Relaxed structures: Sc2GaAlO6

Hydrostatic pressure was applied to Sc2GaAlO6. The atoms and the lattice relaxed at each pressure.

Sc2GaAlO6 (Cm), at 2.5 GPa, relaxed in PBE (Quantum ESPRESSO):
{"group": "Cm", "cell": {"a": 12.158, "b": 3.176, "c": 5.8, "beta": 95.51}, "sites": [["Al", "2a", 0.4025, 0.5, 0.1791], ["Ga", "2a", 0.3482, 0, 0.6582], ["O", "2a", 0.0138, 0.5, 0.6587], ["O", "2a", 0.1587, 0, 0.1565], ["O", "2a", 0.1886, 0, 0.6305], ["O", "2a", 0.3281, 0.5, 0.4235], ["O", "2a", 0.37, 0.5, 0.8735], ["O", "2a", 0.4775, 0, 0.1881], ["Sc", "2a", 0.0696, 0, 0.85], ["Sc", "2a", 0.1432, 0.5, 0.3818]]}

Sc2GaAlO6 (Cm), at 5 GPa, relaxed in PBE (Quantum ESPRESSO):
{"group": "Cm", "cell": {"a": 12.075, "b": 3.153, "c": 5.77, "beta": 95.04}, "sites": [["Al", "2a", 0.4014, 0.5, 0.1781], ["Ga", "2a", 0.348, 0, 0.6588], ["O", "2a", 0.0136, 0.5, 0.657], ["O", "2a", 0.1616, 0, 0.1562], ["O", "2a", 0.1882, 0, 0.6317], ["O", "2a", 0.3283, 0.5, 0.4251], ["O", "2a", 0.3684, 0.5, 0.8737], ["O", "2a", 0.4786, 0, 0.1832], ["Sc", "2a", 0.069, 0, 0.8533], ["Sc", "2a", 0.1431, 0.5, 0.383]]}

Sc2GaAlO6 (Cm), at 7.5 GPa, relaxed in PBE (Quantum ESPRESSO):
{"group": "Cm", "cell": {"a": 11.993, "b": 3.132, "c": 5.745, "beta": 94.67}, "sites": [["Al", "2a", 0.4002, 0.5, 0.1773], ["Ga", "2a", 0.3477, 0, 0.6594], ["O", "2a", 0.0133, 0.5, 0.6557], ["O", "2a", 0.1644, 0, 0.1557], ["O", "2a", 0.1877, 0, 0.6324], ["O", "2a", 0.3285, 0.5, 0.4266], ["O", "2a", 0.3669, 0.5, 0.874], ["O", "2a", 0.4796, 0, 0.179], ["Sc", "2a", 0.0686, 0, 0.8561], ["Sc", "2a", 0.143, 0.5, 0.3838]]}
